Relaxed structures: KInCl3

Biaxial strain was applied to KInCl3 in the (0001) plane. Positive strain is tensile. Indices refer to the conventional cell of the ordered crystal (R3). The atoms and the rest of the lattice relaxed, so that the only stress is the imposed one.

KInCl3 (R3), -1% biaxial strain in the (0001) plane, relaxed in r2SCAN:
{"group": "R3", "cell": {"a": 7.497, "c": 19.501}, "sites": [["Cl", "9b", 0.0309, 0.6173, 0.44], ["Cl", "9b", 0.0841, 0.3777, 0.2887], ["In", "3a", 0, 0, 0.2112], ["In", "3a", 0, 0, 0.7023], ["K", "3a", 0, 0, 0.0014], ["K", "3a", 0, 0, 0.4914]]}

KInCl3 (R3), -1% biaxial strain in the (0001) plane, relaxed in PBEsol:
{"group": "R3", "cell": {"a": 7.41, "c": 19.371}, "sites": [["Cl", "9b", 0.026, 0.611, 0.4409], ["Cl", "9b", 0.0857, 0.3737, 0.2886], ["In", "3a", 0, 0, 0.2096], ["In", "3a", 0, 0, 0.7027], ["K", "3a", 0, 0, 0.4917], ["K", "3a", 0, 0, 0.9996]]}

KInCl3 (R3), -0.5% biaxial strain in the (0001) plane, relaxed in r2SCAN:
{"group": "R3", "cell": {"a": 7.535, "c": 19.333}, "sites": [["Cl", "9b", 0.0387, 0.2877, 0.3782], ["Cl", "9b", 0.0812, 0.7161, 0.8927], ["In", "3a", 0, 0, 0.2975], ["In", "3a", 0, 0, 0.7884], ["K", "3a", 0, 0, 0.5098], ["K", "3a", 0, 0, 0.9993]]}

KInCl3 (R3), -0.5% biaxial strain in the (0001) plane, relaxed in PBEsol:
{"group": "R3", "cell": {"a": 7.447, "c": 19.216}, "sites": [["Cl", "9b", 0.0269, 0.6111, 0.4415], ["Cl", "9b", 0.0859, 0.375, 0.2884], ["In", "3a", 0, 0, 0.21], ["In", "3a", 0, 0, 0.7029], ["K", "3a", 0, 0, 0.4907], ["K", "3a", 0, 0, 0.999]]}

KInCl3 (R3), +0.5% biaxial strain in the (0001) plane, relaxed in r2SCAN:
{"group": "R3", "cell": {"a": 7.61, "c": 18.989}, "sites": [["Cl", "9b", 0.037, 0.2851, 0.3787], ["Cl", "9b", 0.0831, 0.7163, 0.8913], ["In", "3a", 0, 0, 0.2969], ["In", "3a", 0, 0, 0.7877], ["K", "3a", 0, 0, 0.0011], ["K", "3a", 0, 0, 0.5122]]}

KInCl3 (R3), +0.5% biaxial strain in the (0001) plane, relaxed in PBEsol:
{"group": "R3", "cell": {"a": 7.522, "c": 18.9}, "sites": [["Cl", "9b", 0.0287, 0.6114, 0.4427], ["Cl", "9b", 0.0865, 0.3775, 0.288], ["In", "3a", 0, 0, 0.2107], ["In", "3a", 0, 0, 0.7034], ["K", "3a", 0, 0, 0.4886], ["K", "3a", 0, 0, 0.9976]]}

KInCl3 (R3), +1% biaxial strain in the (0001) plane, relaxed in r2SCAN:
{"group": "R3", "cell": {"a": 7.648, "c": 18.812}, "sites": [["Cl", "9b", 0.0343, 0.6171, 0.4429], ["Cl", "9b", 0.0857, 0.3827, 0.2878], ["In", "3a", 0, 0, 0.2126], ["In", "3a", 0, 0, 0.7034], ["K", "3a", 0, 0, 0.4865], ["K", "3a", 0, 0, 0.9976]]}

KInCl3 (R3), +1% biaxial strain in the (0001) plane, relaxed in PBEsol:
{"group": "R3", "cell": {"a": 7.559, "c": 18.738}, "sites": [["Cl", "9b", 0.0416, 0.2881, 0.3789], ["Cl", "9b", 0.0847, 0.7218, 0.89], ["In", "3a", 0, 0, 0.2964], ["In", "3a", 0, 0, 0.789], ["K", "3a", 0, 0, 0.0034], ["K", "3a", 0, 0, 0.5125]]}

KInCl3 (R3), +1% biaxial strain in the (0001) plane, other dimensions held, relaxed in r2SCAN:
{"group": "R3", "cell": {"a": 7.648, "c": 19.148}, "sites": [["Cl", "9b", 0.0344, 0.6174, 0.4412], ["Cl", "9b", 0.0862, 0.3824, 0.2882], ["In", "3a", 0, 0, 0.2129], ["In", "3a", 0, 0, 0.7029], ["K", "3a", 0, 0, 0.4887], ["K", "3a", 0, 0, 0.9996]]}

KInCl3 (R3), +1% biaxial strain in the (0001) plane, other dimensions held, relaxed in PBEsol:
{"group": "R3", "cell": {"a": 7.559, "c": 19.059}, "sites": [["Cl", "9b", 0.0427, 0.2884, 0.3785], ["Cl", "9b", 0.0848, 0.7219, 0.8915], ["In", "3a", 0, 0, 0.2968], ["In", "3a", 0, 0, 0.7888], ["K", "3a", 0, 0, 0.0016], ["K", "3a", 0, 0, 0.5106]]}
